Relaxed structures: SrCaMn4Ge4

In SrCaMn4Ge4, every Mn atom was replaced by Fe or Co. Each began in the structure of SrCaMn4Ge4, and the atoms and the lattice relaxed within its symmetry.

SrCaMn4Ge4 (Cmmm), spin-polarized, relaxed in r2SCAN:
{"group": "Cmmm", "cell": {"a": 6.051, "b": 11.018, "c": 6.05}, "sites": [["Ca", "2a", 0, 0, 0], ["Ge", "4i", 0, 0.3795, 0], ["Ge", "4j", 0, 0.1226, 0.5], ["Mn", "8m", 0.25, 0.25, 0.2478], ["Sr", "2c", 0, 0.5, 0.5]]}

SrCaMn4Ge4 (Cmmm), spin-polarized, relaxed in PBEsol:
{"group": "Cmmm", "cell": {"a": 5.621, "b": 10.959, "c": 5.634}, "sites": [["Ca", "2a", 0, 0, 0], ["Ge", "4i", 0, 0.3772, 0], ["Ge", "4j", 0, 0.132, 0.5], ["Mn", "8m", 0.25, 0.25, 0.2412], ["Sr", "2c", 0, 0.5, 0.5]]}

SrCaMn4Ge4 (Cmmm), spin-polarized, relaxed in r2SCAN+rVV10:
{"group": "Cmmm", "cell": {"a": 6.02, "b": 10.972, "c": 6.019}, "sites": [["Ca", "2a", 0, 0, 0], ["Ge", "4i", 0, 0.3801, 0], ["Ge", "4j", 0, 0.1219, 0.5], ["Mn", "8m", 0.25, 0.25, 0.2478], ["Sr", "2c", 0, 0.5, 0.5]]}

SrCaMn4Ge4 (Cmmm), spin-polarized, relaxed in HSEsol:
{"group": "Cmmm", "cell": {"a": 6.046, "b": 11.036, "c": 6.052}, "sites": [["Ca", "2a", 0, 0, 0], ["Ge", "4i", 0, 0.3844, 0], ["Ge", "4j", 0, 0.1167, 0.5], ["Mn", "8m", 0.25, 0.25, 0.2489], ["Sr", "2c", 0, 0.5, 0.5]]}

SrCaMn4Ge4 (Cmmm), spin-polarized, relaxed in HSE06:
{"group": "Cmmm", "cell": {"a": 6.129, "b": 11.148, "c": 6.135}, "sites": [["Ca", "2a", 0, 0, 0], ["Ge", "4i", 0, 0.3844, 0], ["Ge", "4j", 0, 0.1166, 0.5], ["Mn", "8m", 0.25, 0.25, 0.2488], ["Sr", "2c", 0, 0.5, 0.5]]}

SrCaFe4Ge4 (Cmmm), spin-polarized, relaxed in PBEsol:
{"group": "Cmmm", "cell": {"a": 5.568, "b": 10.613, "c": 5.578}, "sites": [["Ca", "2a", 0, 0, 0], ["Fe", "8m", 0.25, 0.25, 0.2442], ["Ge", "4i", 0, 0.3717, 0], ["Ge", "4j", 0, 0.1337, 0.5], ["Sr", "2c", 0, 0.5, 0.5]]}

SrCaFe4Ge4 (Cmmm), spin-polarized, relaxed in r2SCAN+rVV10:
{"group": "Cmmm", "cell": {"a": 5.677, "b": 10.93, "c": 5.806}, "sites": [["Ca", "2a", 0, 0, 0], ["Fe", "8m", 0.25, 0.25, 0.2266], ["Ge", "4i", 0, 0.3854, 0], ["Ge", "4j", 0, 0.1387, 0.5], ["Sr", "2c", 0, 0.5, 0.5]]}

SrCaFe4Ge4 (Cmmm), spin-polarized, relaxed in HSEsol:
{"group": "Cmmm", "cell": {"a": 5.676, "b": 10.905, "c": 5.842}, "sites": [["Ca", "2a", 0, 0, 0], ["Fe", "8m", 0.25, 0.25, 0.224], ["Ge", "4i", 0, 0.3879, 0], ["Ge", "4j", 0, 0.1338, 0.5], ["Sr", "2c", 0, 0.5, 0.5]]}

SrCaFe4Ge4 (Cmmm), spin-polarized, relaxed in HSE06:
{"group": "Cmmm", "cell": {"a": 5.822, "b": 10.928, "c": 5.929}, "sites": [["Ca", "2a", 0, 0, 0], ["Fe", "8m", 0.25, 0.25, 0.2293], ["Ge", "4i", 0, 0.3872, 0], ["Ge", "4j", 0, 0.1223, 0.5], ["Sr", "2c", 0, 0.5, 0.5]]}

SrCaCo4Ge4 (Cmmm), relaxed in PBEsol:
{"group": "Cmmm", "cell": {"a": 5.582, "b": 10.407, "c": 5.586}, "sites": [["Ca", "2a", 0, 0, 0], ["Co", "8m", 0.25, 0.25, 0.2465], ["Ge", "4i", 0, 0.3675, 0], ["Ge", "4j", 0, 0.1364, 0.5], ["Sr", "2c", 0, 0.5, 0.5]]}

SrCaCo4Ge4 (Cmmm), relaxed in r2SCAN+rVV10:
{"group": "Cmmm", "cell": {"a": 5.596, "b": 10.469, "c": 5.601}, "sites": [["Ca", "2a", 0, 0, 0], ["Co", "8m", 0.25, 0.25, 0.2467], ["Ge", "4i", 0, 0.3659, 0], ["Ge", "4j", 0, 0.1378, 0.5], ["Sr", "2c", 0, 0.5, 0.5]]}

SrCaCo4Ge4 (Cmmm), relaxed in HSEsol:
{"group": "Cmmm", "cell": {"a": 5.585, "b": 10.241, "c": 5.587}, "sites": [["Ca", "2a", 0, 0, 0], ["Co", "8m", 0.25, 0.25, 0.247], ["Ge", "4i", 0, 0.3636, 0], ["Ge", "4j", 0, 0.1401, 0.5], ["Sr", "2c", 0, 0.5, 0.5]]}

SrCaCo4Ge4 (Cmmm), relaxed in HSE06:
{"group": "Cmmm", "cell": {"a": 5.646, "b": 10.343, "c": 5.649}, "sites": [["Ca", "2a", 0, 0, 0], ["Co", "8m", 0.25, 0.25, 0.2472], ["Ge", "4i", 0, 0.3628, 0], ["Ge", "4j", 0, 0.1406, 0.5], ["Sr", "2c", 0, 0.5, 0.5]]}
